Computed properties of SrCaH4 (Pmc21)

The starting structure is that of CaH2 (Pnma), with 1/2 of the Ca replaced by Sr in one ordered arrangement.

GPAW relaxed the cell in PBEsol, with GPAW's PBE PAW data sets, plane waves to 500 eV, Gaussian smearing of 0.02 eV. That geometry also served for the hybrid HSE06+D3(BJ) (VASP). A copy was also relaxed with the machine-learned potential PET-MAD-S 1.6.

Computing times, on virtual CPUs of a shared server
Method | k-points | One run
PBEsol (GPAW) | 7×4×4 | 67 s on 2 CPUs
SCAN (VASP) | 7×4×4 | not given
HSE06+D3(BJ) (VASP) | 4×2×3 | not given
PET-MAD-S 1.6 | n/a | under 1 s on 1 CPU
One run is the wall time to compute the 12-atom cell from scratch, at fixed geometry with those k-points, plus any analysis of its bands, orbitals and charges, which differs between methods.

The HSE06+D3(BJ) k-mesh misses a band edge, which was reached by a step of 0.31 eV along the PBEsol bands. In PBEsol, the conduction edge lies off the points of symmetry and was only roughly located, which at times puts the electron mass 10% or more off. In PBEsol, the valence edge lies off the points of symmetry and was only roughly located, which at times puts the hole mass 10% or more off.

Orthorhombic, Pmc21 (No. 26), with a = 3.676 Å, b = 6.946 Å, c = 6.023 Å
H 2b (1/2, 0.076, 0.035), 2a (0, 0.562, 0.481), 2a (0, 0.190, 0.345), 2b (1/2, 0.666, 0.137)
Ca 2b (1/2, 0.364, 0.261)
Sr 2a (0, 0.143, 0.741)

Band gap (eV): PBEsol gives 2.84, HSE06+D3(BJ) gives 4.08
Formation energy (eV/atom): PBEsol gives −0.596, PET-MAD-S 1.6 gives −0.629
Volume per atom (Å³): PBEsol gives 12.81, PET-MAD-S 1.6 gives 13.30
Bulk modulus (GPa): PBEsol gives 45, PET-MAD-S 1.6 gives 42
Harmonic-mean electron mass (m_e): PBEsol gives 0.660
Harmonic-mean hole mass (m_e): PBEsol gives 2.82

In PBEsol the gap is indirect; the valence edge is mainly H s; the conduction edge is mainly Ca d and Sr d. Local-orbital BLYP+D3(BJ) in the program SIESTA disagrees on the formation energy, giving −0.873 eV/atom.

At 0 K, PBEsol finds no imaginary vibration at the zone centre.